Relaxed structures from a DFT study of Sn on Al's site in AlAs (F-43m)

They can include metastable forms and reference structures, such as a clean host or a free molecule. Learned potentials proposed many of the starting structures, and made any amorphous part.

A periodic cell (Al26As27Sn, charge -1), relaxed in r2SCAN:
54
Lattice="-8.5181 0 8.5181 0 8.5181 8.5181 -8.5181 8.5181 0" pbc="T T T"
Sn -7.89 7.891 0.624
As -4.297 4.305 4.22
As -7.135 7.146 4.244
As -9.985 9.966 4.23
Al -2.872 2.882 5.645
Al -5.714 5.722 5.651
Al -8.558 8.549 5.661
As -7.117 4.289 7.071
As -9.968 7.115 7.071
As -4.282 7.124 7.077
As -12.805 9.968 7.051
As -7.125 9.96 7.076
As -9.966 12.818 7.072
Al -5.669 2.902 8.477
Al -8.54 5.694 8.497
Al -2.91 5.674 8.499
Al -5.702 8.533 8.501
Al -11.376 8.55 8.48
Al -8.548 11.377 8.489
As -9.965 4.287 9.919
As -12.793 7.144 9.9
As -7.118 7.109 9.918
As -9.961 9.961 9.913
As -4.302 9.976 9.915
As -12.785 12.774 9.932
As -7.144 12.818 9.891
As -15.48 10.172 10.072
As -10.183 15.505 10.083
Al -11.382 5.722 11.323
Al -5.707 5.672 11.334
Al -8.536 8.533 11.334
Al -5.726 11.405 11.311
Al -8.558 2.899 11.366
Al -2.94 8.549 11.366
Al -14.166 8.566 11.387
Al -11.364 11.367 11.374
Al -8.562 14.195 11.374
As -7.123 9.977 12.735
As -12.805 15.608 12.749
As -9.958 7.125 12.756
As -12.719 9.935 12.835
As -9.928 12.736 12.823
As -15.624 12.769 12.774
Al -8.538 5.673 14.129
Al -5.669 8.552 14.096
Al -14.179 11.364 14.193
Al -11.378 14.177 14.175
Al -11.263 8.567 14.293
Al -8.554 11.28 14.271
As -15.467 15.504 15.368
As -12.727 12.733 15.627
As -9.753 9.783 15.799
Al -11.281 11.276 17.001
Al -14.178 14.19 16.99

A periodic cell (Al26As27Sn, atomic moments summing to 0.4 μB), relaxed in r2SCAN:
54
Lattice="-8.5181 0 8.5181 0 8.5181 8.5181 -8.5181 8.5181 0" pbc="T T T"
Al -2.832 2.829 0.019
Sn -8.41 8.411 0.107
Al -0.02 2.879 2.871
As -4.275 4.28 4.242
As -7.113 7.116 4.241
As -9.96 9.951 4.251
Al -8.496 2.83 5.685
Al -2.85 2.859 5.667
Al -5.694 5.694 5.666
Al -8.534 8.53 5.669
Al -2.824 8.496 5.694
Al -5.672 11.345 5.689
As -7.098 4.274 7.095
As -9.944 7.107 7.092
As -4.269 7.099 7.098
As -7.109 9.94 7.098
As -12.784 9.953 7.076
As -9.948 12.801 7.09
Al -5.647 2.881 8.499
Al -8.522 5.688 8.514
Al -2.882 5.656 8.518
Al -11.367 8.531 8.502
Al -5.687 8.518 8.519
Al -8.53 11.369 8.507
As -9.941 4.273 9.937
As -12.794 7.115 9.922
As -7.097 7.094 9.94
As -9.939 9.941 9.928
As -4.276 9.949 9.938
As -12.77 12.768 9.95
As -7.117 12.812 9.918
As -15.494 10.105 10.058
As -10.117 15.519 10.078
Al -11.37 5.693 11.342
Al -8.518 8.519 11.349
Al -5.699 11.381 11.336
Al -14.169 8.527 11.384
Al -2.904 8.527 11.395
Al -11.349 11.347 11.365
Al -14.197 14.186 11.36
Al -8.538 14.179 11.382
As -9.939 7.099 12.767
As -12.747 9.931 12.807
As -7.097 9.95 12.758
As -15.607 12.766 12.788
As -9.933 12.753 12.8
As -12.778 15.597 12.777
Al -5.641 8.53 14.132
Al -8.521 5.657 14.156
Al -11.355 14.186 14.198
As -15.476 15.522 15.438
As -9.945 9.957 15.606
As -12.754 12.752 15.62
Al -14.171 14.178 17.014

A periodic cell (Al26As27Sn, charge -1), relaxed in r2SCAN:
54
Lattice="-8.5181 0 8.5181 0 8.5181 8.5181 -8.5181 8.5181 0" pbc="T T T"
Al -2.875 2.925 0.064
Al -5.67 2.897 2.892
Al -8.527 5.684 2.93
Al -11.4 8.571 2.974
As -4.241 4.32 4.321
As -7.097 7.138 4.296
As -9.93 9.999 4.315
Al -8.499 2.917 5.686
Al -11.365 5.67 5.712
Al -5.674 5.736 5.739
Al -8.531 8.54 5.717
Al -14.102 8.567 5.681
Al -11.326 11.422 5.75
Al -5.707 11.371 5.675
As -7.088 4.294 7.142
As -9.953 7.115 7.132
As -12.761 10.002 7.145
As -7.106 9.968 7.139
As -4.252 7.153 7.161
As -9.916 12.851 7.169
Sn -0.563 7.993 8.003
Al -14.144 5.688 8.554
Al -8.523 5.701 8.556
Al -11.367 8.544 8.552
Al -5.682 8.56 8.572
Al -14.298 11.285 8.579
Al -8.515 11.394 8.563
Al -11.382 14.221 8.605
As -15.82 9.776 9.774
As -12.848 12.749 9.938
As -9.936 4.297 9.995
As -12.779 7.136 9.988
As -7.098 7.126 9.979
As -9.94 9.969 9.973
As -4.258 9.982 10.003
As -7.095 12.835 9.98
As -10.11 15.543 10.238
Al -14.308 8.576 11.29
Al -17.014 11.287 11.3
Al -11.337 5.737 11.412
Al -8.504 8.561 11.395
Al -11.409 11.364 11.373
Al -14.211 14.18 11.391
As -9.917 7.162 12.828
As -12.851 9.934 12.752
As -7.072 9.978 12.823
As -15.664 12.754 12.757
As -9.958 12.767 12.787
As -12.782 15.612 12.814
Al -11.389 8.581 14.21
Al -17.003 14.229 14.223
As -10.093 10.212 15.512
As -15.361 15.539 15.49
As -12.807 12.774 15.64

A periodic cell (Al63As64Sn, charge +1), relaxed in r2SCAN:
128
Lattice="-11.3574 0 11.3574 0 11.3574 11.3574 -11.3574 11.3574 0" pbc="T T T"
Al -2.879 2.878 0.023
Al -5.679 5.678 0.007
Al -8.482 8.48 0.029
Al -5.684 2.841 2.843
Al -8.511 5.667 2.845
Al -2.845 5.68 2.845
Al -5.672 8.507 2.848
Al -2.871 0.024 2.873
Al -0.024 2.877 2.879
Al -11.327 8.48 2.876
Al -8.476 11.326 2.881
As -4.258 4.254 4.259
As -7.096 7.092 4.261
As -9.935 9.936 4.271
As -12.774 12.775 4.268
Al -5.678 0.006 5.679
Al -8.513 2.841 5.672
Al -11.349 5.678 5.678
Al -5.677 5.67 5.679
Al -0.007 5.678 5.68
Al -14.195 8.521 5.683
Al -8.509 8.507 5.686
Al -2.847 8.508 5.672
Al -5.678 11.348 5.678
Al -11.356 11.355 5.694
Al -14.2 14.198 5.685
Al -8.518 14.197 5.688
As -7.098 4.254 7.098
As -9.936 7.098 7.1
As -4.259 7.092 7.098
As -12.776 9.935 7.102
As -7.098 9.936 7.099
As -15.614 12.775 7.101
As -9.934 12.778 7.101
As -12.775 15.613 7.1
Al -8.485 0.024 8.485
Al -5.672 2.84 8.515
Al -11.333 2.878 8.477
Al -14.198 5.689 8.516
Al -8.511 5.68 8.512
Al -2.844 5.667 8.513
Al -17.031 8.521 8.519
Al -11.353 8.517 8.52
Al -5.684 8.508 8.51
Al -0.029 8.481 8.482
Al -2.881 11.327 8.475
Al -14.194 11.356 8.521
Al -8.519 11.352 8.52
Al -11.358 14.192 8.521
Al -5.688 14.198 8.517
Al -8.521 17.031 8.52
As -9.938 4.267 9.938
As -12.778 7.101 9.936
As -7.098 7.098 9.936
As -15.613 9.935 9.938
As -9.937 9.937 9.938
As -4.269 9.937 9.936
As -18.447 12.775 9.941
As -12.776 12.775 9.939
As -7.1 12.778 9.935
As -15.615 15.613 9.94
As -9.936 15.612 9.937
As -12.776 18.444 9.938
Al -8.479 2.877 11.334
Al -2.874 8.481 11.329
Sn -11.359 0.016 11.355
Al -11.357 5.691 11.357
Al -5.677 5.678 11.351
Al -14.195 8.517 11.361
Al -8.519 8.517 11.354
Al -17.022 11.355 11.359
Al -11.357 11.354 11.358
Al -5.692 11.356 11.356
Al -14.194 14.192 11.356
Al -8.519 14.192 11.359
Al -11.357 17.019 11.358
As -12.776 4.267 12.776
As -15.615 7.098 12.778
As -9.936 7.101 12.778
As -18.444 9.936 12.779
As -12.777 9.937 12.777
As -7.101 9.936 12.777
As -15.614 12.777 12.78
As -9.938 12.775 12.776
As -4.267 12.775 12.774
As -18.445 15.628 12.785
As -12.778 15.613 12.778
As -7.099 15.614 12.775
As -15.623 18.449 12.782
As -9.937 18.444 12.777
As -21.207 12.859 12.866
As -12.849 21.215 12.852
Al -8.517 5.687 14.198
Al -11.36 8.517 14.195
Al -5.683 8.52 14.196
Al -14.195 11.352 14.195
Al -8.52 11.357 14.194
Al -17.027 14.197 14.196
Al -11.355 14.192 14.194
Al -14.194 17.031 14.194
As -12.779 7.098 15.615
As -15.616 9.936 15.616
As -9.937 9.936 15.612
As -18.445 12.787 15.627
As -12.78 12.778 15.613
As -7.1 12.776 15.614
As -21.287 15.628 15.627
As -15.617 15.622 15.615
As -9.939 15.614 15.615
As -12.781 18.449 15.624
As -18.455 18.46 15.617
As -15.623 21.293 15.623
Al -8.519 8.52 17.031
Al -11.358 11.355 17.021
Al -14.197 14.198 17.026
Al -17.036 17.039 17.036
As -12.779 9.937 18.443
As -15.628 12.789 18.444
As -9.94 12.775 18.446
As -12.786 15.628 18.444
As -21.29 18.449 18.448
As -18.449 21.293 18.448
As -18.457 15.622 18.455
As -15.618 18.461 18.454
As -12.868 12.862 21.203
As -21.221 21.215 21.221
As -15.627 15.628 21.285
As -18.448 18.449 21.29

A periodic cell (Al63As64Sn, atomic moments summing to 0.4 μB), relaxed in r2SCAN:
128
Lattice="-11.3574 0 11.3574 0 11.3574 11.3574 -11.3574 11.3574 0" pbc="T T T"
Al -2.844 2.844 0.023
Al -5.666 5.664 0.002
Sn -11.289 11.27 0.069
Al -5.69 2.847 2.841
Al -0.013 2.888 2.879
As -9.95 9.948 4.249
As -4.265 4.267 4.255
As -7.105 7.107 4.251
As -12.787 12.785 4.258
Al -8.515 2.847 5.666
Al -2.848 2.848 5.68
Al -11.355 5.664 5.691
Al -5.684 5.686 5.673
Al -14.198 8.513 5.687
Al -8.525 8.525 5.67
Al -17.032 11.352 5.682
Al -11.365 11.364 5.678
Al -5.665 11.352 5.691
Al -8.515 14.193 5.689
Al -11.354 17.028 5.681
As -7.101 4.267 7.091
As -9.938 7.104 7.093
As -4.263 7.105 7.093
As -12.779 9.942 7.098
As -7.104 9.939 7.096
As -15.62 12.785 7.094
As -9.943 12.777 7.101
As -12.783 15.622 7.096
Al -11.333 2.844 8.512
Al -5.676 2.848 8.508
Al -14.192 5.668 8.522
Al -8.516 5.688 8.512
Al -2.845 5.682 8.512
Al -17.027 8.513 8.516
Al -11.359 8.519 8.516
Al -5.688 8.516 8.514
Al -2.843 11.334 8.514
Al -14.202 11.362 8.512
Al -8.521 11.357 8.519
Al -11.363 14.2 8.515
Al -5.671 14.188 8.524
Al -8.516 17.023 8.518
As -9.933 4.272 9.935
As -12.778 7.1 9.936
As -7.095 7.096 9.94
As -15.616 9.942 9.935
As -9.938 9.937 9.938
As -4.27 9.934 9.938
As -18.455 12.785 9.927
As -12.779 12.778 9.935
As -7.101 12.777 9.94
As -15.618 15.622 9.931
As -9.944 15.616 9.939
As -12.782 18.466 9.932
Al -8.477 2.889 11.344
Al -17.036 11.364 11.349
Al -11.356 5.684 11.358
Al -14.198 8.519 11.355
Al -8.517 8.515 11.357
Al -2.895 8.477 11.355
Al -11.358 11.357 11.355
Al -5.684 11.355 11.361
Al -14.2 14.2 11.351
Al -8.522 14.197 11.357
Al -17.033 17.028 11.36
Al -11.363 17.041 11.351
As -12.778 4.272 12.781
As -15.621 7.104 12.775
As -9.936 7.097 12.778
As -18.464 9.948 12.764
As -12.776 9.937 12.776
As -7.098 9.936 12.778
As -15.614 12.778 12.771
As -9.938 12.776 12.777
As -4.273 12.782 12.783
As -18.435 15.629 12.787
As -12.775 15.616 12.77
As -7.106 15.624 12.775
As -15.633 18.429 12.785
As -9.949 18.476 12.765
As -21.175 12.936 12.895
As -12.96 21.175 12.922
Al -14.202 5.688 14.198
Al -17.044 8.525 14.189
Al -11.356 8.515 14.197
Al -19.844 11.364 14.228
Al -14.196 11.358 14.193
Al -8.516 11.356 14.198
Al -2.906 11.368 14.249
Al -17.025 14.194 14.199
Al -11.357 14.198 14.193
Al -19.873 17.034 14.199
Al -14.196 17.023 14.199
Al -8.527 17.049 14.186
Al -11.374 19.843 14.233
Al -17.035 19.872 14.198
As -12.774 7.096 15.619
As -15.618 9.939 15.61
As -9.936 9.936 15.616
As -18.431 12.781 15.641
As -12.775 12.777 15.613
As -7.096 12.777 15.618
As -21.285 15.628 15.637
As -15.609 15.608 15.623
As -9.938 15.624 15.608
As -12.783 18.428 15.642
As -18.451 18.452 15.621
As -15.638 21.286 15.644
Al -14.201 8.516 17.026
Al -11.353 11.356 17.03
Al -14.19 14.189 17.043
Al -17.032 17.027 17.04
Al -19.873 19.872 17.037
As -12.776 9.934 18.444
As -9.931 12.782 18.44
As -21.287 18.429 18.439
As -18.428 21.286 18.434
As -15.607 12.77 18.464
As -18.448 15.608 18.463
As -12.771 15.607 18.464
As -15.611 18.446 18.46
Al -11.36 8.479 19.82
Al -8.465 11.369 19.809
As -21.15 21.177 21.113
As -12.815 12.82 21.256
As -15.607 15.606 21.3
As -18.429 18.428 21.288
Al -19.838 19.843 22.697

A periodic cell (Al26As27Sn, charge +1), relaxed in r2SCAN:
54
Lattice="-8.5181 0 8.5181 0 8.5181 8.5181 -8.5181 8.5181 0" pbc="T T T"
Al -2.877 2.873 0.02
Al -5.658 5.649 0.037
Al -2.834 5.665 2.836
Al -2.865 0.012 2.868
Al -5.666 2.827 2.85
Al -0.021 2.87 2.876
Al -8.477 5.649 2.861
Al -5.645 8.471 2.873
As -4.258 4.264 4.258
As -7.097 7.094 4.274
As -9.936 9.935 4.26
Al -8.496 2.874 5.638
Al -2.874 8.474 5.642
Al -5.65 0.011 5.651
Al -2.851 2.829 5.669
Al -0.036 5.649 5.657
Al -11.352 5.684 5.683
Al -5.679 5.664 5.684
Al -8.518 8.518 5.686
Al -5.689 11.349 5.688
As -7.106 4.257 7.107
As -9.938 7.103 7.098
As -4.269 7.096 7.1
As -12.779 9.934 7.101
As -7.101 9.938 7.102
As -9.945 12.758 7.091
Sn -8.522 0.037 8.513
Al -5.641 2.87 8.501
Al -2.858 5.649 8.484
Al -8.517 5.69 8.517
Al -11.35 8.518 8.516
Al -5.684 8.518 8.519
Al -8.517 11.351 8.517
As -9.928 4.259 9.928
As -12.763 7.096 9.936
As -7.097 7.103 9.937
As -9.934 9.938 9.933
As -4.257 9.933 9.935
As -12.764 12.789 9.948
As -7.089 12.756 9.946
As -15.519 10.017 10.037
As -9.995 15.541 10.002
Al -8.516 8.519 11.349
Al -11.348 11.348 11.347
Al -5.683 5.683 11.352
As -9.935 7.097 12.764
As -12.779 9.948 12.775
As -7.1 9.933 12.777
As -15.607 12.788 12.788
As -9.948 12.791 12.762
As -12.776 15.604 12.775
As -10.04 10.027 15.51
As -12.79 12.79 15.606
As -15.555 15.54 15.556

A periodic cell (Al26As27Sn, charge +1), relaxed in HSE06:
54
Lattice="-8.5181 0 8.5181 0 8.5181 8.5181 -8.5181 8.5181 0" pbc="T T T"
Al -2.875 2.873 0.02
Al -5.659 5.655 0.033
Al -5.673 2.829 2.844
Al -2.841 5.662 2.841
Al -2.859 0.02 2.862
Al -0.02 2.869 2.875
Al -8.481 5.654 2.861
Al -5.645 8.479 2.875
As -4.256 4.25 4.261
As -7.094 7.095 4.272
As -9.932 9.933 4.265
Al -8.495 2.874 5.642
Al -2.876 8.482 5.641
Al -5.657 0.02 5.657
Al -11.353 5.691 5.683
Al -5.674 5.662 5.679
Al -0.031 5.655 5.659
Al -8.513 8.516 5.688
Al -11.359 11.346 5.679
Al -5.687 11.357 5.686
As -7.102 4.261 7.104
As -9.935 7.103 7.101
As -4.266 7.096 7.096
As -12.774 9.933 7.105
As -7.096 9.94 7.1
As -9.939 12.767 7.098
Sn -8.522 0.039 8.513
Al -5.645 2.869 8.5
Al -8.518 5.684 8.519
Al -2.857 5.655 8.49
Al -11.35 8.515 8.522
Al -5.683 8.515 8.516
Al -8.517 11.348 8.519
As -9.933 4.26 9.935
As -12.768 7.096 9.942
As -7.1 7.102 9.936
As -9.938 9.939 9.939
As -4.26 9.935 9.932
As -12.771 12.791 9.947
As -7.094 12.765 9.94
As -15.527 10.013 10.029
As -9.989 15.554 9.997
Al -11.35 11.358 11.349
Al -5.681 5.691 11.355
Al -8.521 8.514 11.35
As -9.941 7.096 12.768
As -7.103 9.935 12.773
As -12.779 9.958 12.775
As -15.608 12.791 12.783
As -9.947 12.793 12.769
As -12.776 15.619 12.778
As -10.032 10.023 15.519
As -12.786 12.792 15.606
As -15.561 15.554 15.562

A periodic cell (Al26As27Sn, charge -1), relaxed in HSE06:
54
Lattice="-8.5181 0 8.5181 0 8.5181 8.5181 -8.5181 8.5181 0" pbc="T T T"
Sn -7.877 7.874 0.637
As -4.293 4.299 4.224
As -7.14 7.145 4.229
As -9.977 9.961 4.235
Al -5.716 5.723 5.645
Al -2.866 2.876 5.651
Al -8.549 8.543 5.665
As -7.126 4.285 7.055
As -9.962 7.111 7.075
As -4.278 7.131 7.063
As -12.799 9.963 7.059
As -7.116 9.959 7.079
As -9.96 12.814 7.079
Al -5.672 2.909 8.469
Al -8.536 5.686 8.5
Al -2.913 5.676 8.492
Al -11.371 8.544 8.488
Al -5.693 8.531 8.504
Al -8.541 11.374 8.496
As -9.98 4.284 9.911
As -12.808 7.143 9.895
As -7.117 7.111 9.92
As -9.958 9.96 9.922
As -4.294 9.99 9.904
As -12.785 12.774 9.93
As -7.143 12.827 9.893
As -15.492 10.173 10.059
As -10.186 15.519 10.076
Al -11.39 5.722 11.32
Al -5.704 5.673 11.336
Al -8.533 8.532 11.344
Al -5.726 11.405 11.31
Al -8.566 2.906 11.364
Al -14.174 8.571 11.38
Al -2.945 8.561 11.367
Al -11.364 11.368 11.378
Al -8.572 14.193 11.369
As -7.132 9.992 12.743
As -9.972 7.13 12.76
As -12.722 9.932 12.832
As -9.926 12.734 12.829
As -15.625 12.77 12.773
As -12.803 15.612 12.751
Al -8.545 5.676 14.126
Al -5.668 8.564 14.092
Al -14.176 11.366 14.192
Al -11.376 14.178 14.177
Al -11.255 8.589 14.3
Al -8.582 11.265 14.287
As -15.474 15.518 15.366
As -12.722 12.731 15.628
As -9.726 9.745 15.828
Al -11.266 11.262 16.973
Al -14.182 14.189 16.979

A periodic cell (Al26As27Sn, net moment 1 μB), relaxed in HSE06:
54
Lattice="-8.5181 0 8.5181 0 8.5181 8.5181 -8.5181 8.5181 0" pbc="T T T"
Al -2.837 2.831 0.022
Sn -8.432 8.395 0.076
Al -5.692 2.873 2.82
Al -2.902 0.017 2.883
Al -0.025 2.868 2.862
Al -5.662 8.509 2.854
As -4.267 4.279 4.253
As -7.117 7.116 4.256
As -9.954 9.948 4.262
Al -5.638 0.02 5.621
Al -8.494 2.826 5.684
Al -2.836 2.866 5.677
Al -5.691 5.691 5.672
Al -8.531 8.531 5.683
Al -2.831 8.496 5.685
Al -5.669 11.348 5.682
As -7.105 4.275 7.098
As -9.948 7.101 7.089
As -4.271 7.105 7.102
As -7.101 9.948 7.097
As -12.77 9.953 7.08
As -9.935 12.808 7.102
Al -5.659 2.864 8.493
Al -14.168 5.664 8.503
Al -8.518 5.696 8.516
Al -2.884 5.658 8.522
Al -11.354 8.532 8.504
Al -5.689 8.523 8.523
Al -8.525 11.365 8.512
As -9.935 4.275 9.929
As -12.776 7.114 9.92
As -7.092 7.098 9.946
As -9.94 9.947 9.935
As -4.278 9.951 9.941
As -12.78 12.76 9.943
As -7.117 12.812 9.917
As -15.523 10.068 10.034
As -10.111 15.529 10.082
Al -11.365 5.686 11.345
Al -8.513 8.525 11.349
Al -11.354 11.349 11.367
Al -14.194 14.187 11.361
Al -8.532 14.182 11.384
As -9.935 7.103 12.761
As -12.761 9.922 12.792
As -7.09 9.954 12.755
As -15.611 12.762 12.777
As -9.927 12.753 12.799
As -12.78 15.604 12.779
Al -8.517 5.659 14.153
Al -11.359 14.184 14.194
As -15.471 15.525 15.443
As -9.955 9.959 15.603
As -12.757 12.755 15.622

A periodic cell (Al26As27Sn, charge +1), relaxed in DD-RSH-CAM:
54
Lattice="-8.5181 0 8.5181 0 8.5181 8.5181 -8.5181 8.5181 0" pbc="T T T"
Al -2.875 2.873 0.019
Al -5.658 5.655 0.033
Al -5.673 2.828 2.844
Al -2.84 5.662 2.841
Al -2.859 0.019 2.862
Al -0.02 2.869 2.875
Al -8.481 5.654 2.861
Al -5.644 8.479 2.875
As -4.256 4.25 4.261
As -7.094 7.095 4.272
As -9.932 9.933 4.265
Al -8.496 2.874 5.641
Al -2.876 8.482 5.641
Al -5.657 0.019 5.657
Al -11.353 5.691 5.683
Al -5.674 5.661 5.68
Al -0.031 5.655 5.659
Al -8.513 8.516 5.688
Al -11.359 11.346 5.679
Al -5.687 11.357 5.686
As -7.102 4.261 7.104
As -9.935 7.103 7.101
As -4.266 7.096 7.096
As -12.774 9.933 7.106
As -7.096 9.94 7.1
As -9.939 12.767 7.098
Sn -8.522 0.039 8.513
Al -5.644 2.869 8.5
Al -8.518 5.684 8.519
Al -2.858 5.655 8.49
Al -11.35 8.515 8.522
Al -5.683 8.515 8.516
Al -8.517 11.348 8.519
As -9.933 4.26 9.934
As -12.767 7.096 9.942
As -7.1 7.103 9.935
As -9.937 9.94 9.938
As -4.26 9.935 9.932
As -12.771 12.791 9.947
As -7.094 12.764 9.94
As -15.525 10.015 10.031
As -9.99 15.552 9.999
Al -11.35 11.358 11.349
Al -5.681 5.691 11.355
Al -8.521 8.514 11.35
As -9.941 7.096 12.767
As -7.104 9.934 12.773
As -12.779 9.959 12.775
As -15.608 12.791 12.783
As -9.948 12.793 12.769
As -12.776 15.619 12.778
As -10.034 10.025 15.517
As -12.786 12.792 15.606
As -15.559 15.552 15.56

A periodic cell (Al26As27Sn, charge -1), relaxed in DD-RSH-CAM:
54
Lattice="-8.5181 0 8.5181 0 8.5181 8.5181 -8.5181 8.5181 0" pbc="T T T"
Sn -7.881 7.879 0.632
As -4.294 4.299 4.223
As -7.141 7.146 4.228
As -9.977 9.961 4.236
Al -5.717 5.723 5.643
Al -2.867 2.876 5.65
Al -8.549 8.543 5.666
As -7.126 4.285 7.054
As -9.962 7.111 7.075
As -4.278 7.131 7.062
As -12.799 9.963 7.059
As -7.116 9.959 7.08
As -9.96 12.813 7.079
Al -5.671 2.909 8.467
Al -8.536 5.686 8.5
Al -2.913 5.676 8.491
Al -11.371 8.543 8.488
Al -5.694 8.531 8.504
Al -8.541 11.373 8.496
As -9.98 4.284 9.911
As -12.809 7.144 9.894
As -7.117 7.111 9.92
As -9.958 9.96 9.922
As -4.295 9.991 9.904
As -12.784 12.773 9.93
As -7.144 12.829 9.892
As -15.491 10.174 10.06
As -10.185 15.518 10.077
Al -11.391 5.723 11.319
Al -5.704 5.673 11.336
Al -8.533 8.531 11.343
Al -5.727 11.406 11.309
Al -8.567 2.906 11.364
Al -14.173 8.569 11.381
Al -2.945 8.562 11.368
Al -11.363 11.368 11.378
Al -8.571 14.192 11.37
As -7.133 9.992 12.742
As -9.973 7.131 12.759
As -12.721 9.932 12.832
As -9.926 12.733 12.83
As -15.625 12.77 12.774
As -12.803 15.612 12.751
Al -8.546 5.675 14.126
Al -5.667 8.565 14.091
Al -14.176 11.365 14.193
Al -11.376 14.177 14.177
Al -11.254 8.588 14.301
Al -8.582 11.264 14.288
As -15.473 15.517 15.366
As -12.721 12.73 15.629
As -9.722 9.742 15.832
Al -11.265 11.261 16.974
Al -14.182 14.189 16.98

A periodic cell (Al26As27Sn, net moment 1 μB), relaxed in DD-RSH-CAM:
54
Lattice="-8.5181 0 8.5181 0 8.5181 8.5181 -8.5181 8.5181 0" pbc="T T T"
Al -2.836 2.831 0.023
Sn -8.43 8.394 0.078
Al -5.693 2.873 2.82
Al -2.901 0.019 2.881
Al -0.026 2.867 2.862
Al -8.53 5.663 2.865
Al -5.661 8.506 2.855
As -4.267 4.279 4.253
As -7.117 7.116 4.257
As -9.954 9.948 4.263
Al -5.64 0.022 5.621
Al -8.493 2.825 5.684
Al -2.836 2.866 5.677
Al -5.691 5.691 5.671
Al -8.531 8.531 5.684
Al -2.832 8.494 5.684
Al -5.669 11.347 5.682
As -7.105 4.276 7.098
As -9.948 7.1 7.088
As -4.272 7.106 7.102
As -7.101 9.948 7.097
As -12.77 9.953 7.079
As -9.935 12.808 7.103
Al -5.659 2.863 8.491
Al -14.168 5.664 8.506
Al -8.518 5.697 8.516
Al -2.883 5.658 8.52
Al -11.353 8.532 8.504
Al -5.69 8.523 8.523
Al -8.525 11.364 8.512
As -9.935 4.276 9.928
As -12.776 7.115 9.919
As -7.091 7.098 9.946
As -9.94 9.947 9.936
As -4.279 9.951 9.941
As -12.78 12.759 9.942
As -7.118 12.812 9.916
As -15.523 10.066 10.034
As -10.107 15.532 10.079
Al -11.365 5.686 11.345
Al -8.512 8.525 11.348
Al -11.353 11.349 11.367
Al -14.194 14.186 11.361
As -9.935 7.104 12.76
As -12.762 9.923 12.792
As -7.09 9.955 12.754
As -15.611 12.761 12.778
As -9.927 12.753 12.799
As -12.78 15.606 12.779
Al -8.519 5.659 14.153
Al -11.36 14.184 14.193
As -15.474 15.528 15.447
As -9.954 9.956 15.604
As -12.757 12.756 15.623
